Cubic Li2CdSn from first principles

This crystal was modelled from Li2AgSn (F-43m) by replacing Ag by Cd.

How was it computed?
We optimised the atoms and lattice with plane-wave r2SCAN, keeping the symmetry. For comparison we relaxed it with the hybrid HSE06.

Computing times, on virtual CPUs of a shared AMD EPYC server
Method | k-points | One run
r2SCAN | 9×9×9 | 18 s on 1 CPU
HSE06 | 7×7×7 | 46 s on 2 CPUs
HISS | 7×7×7 | 44 s on 2 CPUs
One run is the wall time to compute the 4-atom cell from scratch, at fixed geometry with those k-points, plus any analysis of its bands, orbitals and charges, which differs between methods.

A machine-learned potential finds that this structure, once disturbed, distorts and gains at least 16 meV per atom. HSE06 tends to make a metal's bands too wide and its moments too large, so a GGA is often nearer to measurement.

Where are the atoms?
The crystal is cubic, F-43m (No. 216), with a = 6.766 Å. Its sites are Li 4a (0, 0, 0), 4c (1/4, 1/4, 1/4); Cd 4b (0, 0, 1/2); Sn 4d (1/4, 1/4, 3/4).

What is known of its stability?
At 0 K, r2SCAN finds no imaginary vibration at the zone centre.

What does the calculation predict?
Formation energy (eV/atom): r2SCAN gives −0.362, HSE06 gives −0.360
Volume per atom (Å³): r2SCAN gives 19.36, HSE06 gives 19.36

It has no band gap in r2SCAN, and the states at the Fermi level are mainly Li s and Sn p. It has none in HSE06 either.

What has been measured?
The measured lattice constant a is 6.727 Å (quoted by Waheed et al., 2025), while r2SCAN gives 6.766 Å. The measured volume per atom is 19.03 Å³ (quoted by Waheed et al., 2025), while r2SCAN gives 19.36 Å³.